Relaxed structures: In5AlAs6

One point defect at a time was put into In5AlAs6: As vacancy (site 3 of 6); Al-on-In antisite (site 4 of 5). The perfect cell has 24 atoms. Its lattice was held, and the atoms relaxed.

In5AlAs6 (Pm), relaxed in r2SCAN:
{"group": "Pm", "cell": {"a": 7.388, "b": 4.268, "c": 10.45, "beta": 90.01}, "sites": [["Al", "1a", 0.6671, 0, 0.083], ["As", "1a", 0.335, 0, 0.6708], ["As", "1a", 0.6656, 0, 0.319], ["As", "1a", 0.985, 0, 0.0031], ["As", "1b", 0.1679, 0.5, 0.3343], ["As", "1b", 0.5151, 0.5, 0.0106], ["As", "1b", 0.831, 0.5, 0.6617], ["In", "1a", 0.3367, 0, 0.4178], ["In", "1a", 0.9967, 0, 0.7498], ["In", "1b", 0.1671, 0.5, 0.0828], ["In", "1b", 0.5027, 0.5, 0.7573], ["In", "1b", 0.8301, 0.5, 0.4097]]}

A neutral As vacancy (site 3 of 6) in In5AlAs6 (Pm), 24-atom cell, spin-polarized, relaxed in r2SCAN:
23
Lattice="-7.3875 -4.2679 -0.0006 7.3875 -4.2679 0.0006 0.0008 4.2679 10.4502" pbc="T T T"
As 0.112 -4.268 0.03
As 0.085 0 0.171
Al -4.869 -4.268 0.83
Al 2.479 -4.268 0.843
In -1.291 -6.338 0.925
In -1.291 -2.198 0.925
As -4.915 -4.268 3.348
As 2.482 -4.268 3.309
As -1.359 -6.266 3.582
As -1.359 -2.27 3.582
In -6.208 -2.121 4.195
In 1.179 -2.147 4.195
In -2.438 0 4.322
In -2.684 -4.268 4.907
As -6.127 -2.175 6.866
As 1.261 -2.093 6.866
As -2.508 0 6.969
In -3.585 -2.33 7.694
In 3.803 -1.937 7.694
In -0.033 0 7.834
In 0.391 -4.268 8.005
As 3.597 -2.102 10.427
As 3.597 2.102 10.427

A neutral As vacancy (site 3 of 6) in In5AlAs6 (Pm), 24-atom cell, spin-polarized, relaxed in PBEsol:
23
Lattice="-7.3652 -4.256 -0.002 7.3652 -4.256 0.002 0.0029 4.256 10.4215" pbc="T T T"
As 0.111 -4.256 0.023
As 0.084 0 0.181
Al -4.846 -4.256 0.823
Al 2.475 -4.256 0.836
In -1.282 -6.318 0.926
In -1.282 -2.194 0.926
As 2.48 -4.256 3.301
As -4.877 -4.256 3.35
As -1.362 -6.227 3.579
As -1.362 -2.285 3.579
In -6.189 -2.12 4.172
In 1.176 -2.136 4.174
In -2.417 0 4.291
In -2.678 -4.256 4.954
As -6.106 -2.163 6.838
As 1.259 -2.093 6.84
As -2.493 0 6.933
In -3.582 -2.304 7.675
In 3.783 -1.952 7.677
In -0.023 0 7.804
In 0.341 -4.256 7.975
As 3.596 -2.098 10.392
As 3.596 2.098 10.392

A neutral Al-on-In antisite (site 4 of 5) in In5AlAs6 (Pm), 24-atom cell, relaxed in r2SCAN:
24
Lattice="-7.3875 -4.2679 -0.0006 7.3875 -4.2679 0.0006 0.0008 4.2679 10.4502" pbc="T T T"
As -7.269 -4.277 0.007
As 0.118 -4.259 0.008
As 3.58 -6.402 0.119
As 3.576 -2.134 0.146
In -1.212 -6.402 0.872
Al -4.94 -4.254 0.903
Al 2.448 -4.281 0.903
In -1.232 -2.134 0.86
As 2.41 -4.363 3.39
As -4.977 -4.172 3.389
As -1.131 -6.402 3.53
As -1.24 -2.134 3.49
Al -6.14 -2.134 4.281
In 1.259 -2.134 4.281
In -2.49 -4.273 4.361
In -2.49 0.005 4.361
As -6.127 -2.134 6.773
As 1.251 -2.134 6.915
As -2.476 -0.001 7.013
As 4.911 0.001 7.014
In 0.038 -4.289 7.798
In 0.038 0.021 7.798
In -3.734 -2.134 7.915
In 3.674 -2.134 7.92

A neutral Al-on-In antisite (site 4 of 5) in In5AlAs6 (Pm), 24-atom cell, relaxed in PBEsol:
24
Lattice="-7.3652 -4.256 -0.002 7.3652 -4.256 0.002 0.0029 4.256 10.4215" pbc="T T T"
As -7.251 -4.265 0.004
As 0.114 -4.247 0.007
As 3.573 -6.384 0.117
As 3.571 -2.128 0.144
In -1.208 -6.384 0.869
Al 2.443 -4.268 0.899
Al -4.922 -4.244 0.897
In -1.228 -2.128 0.857
As 2.406 -4.348 3.383
As -4.959 -4.164 3.381
As -1.132 -6.384 3.519
As -1.234 -2.128 3.48
In -2.482 -4.261 4.349
Al -6.12 -2.128 4.269
In 1.257 -2.128 4.27
In -2.482 0.005 4.349
As -6.108 -2.128 6.759
As 1.248 -2.128 6.896
As -2.468 -0.002 6.992
As 4.897 0.002 6.994
In 0.037 -4.277 7.778
In 0.037 0.021 7.778
In -3.721 -2.128 7.895
In 3.664 -2.128 7.9
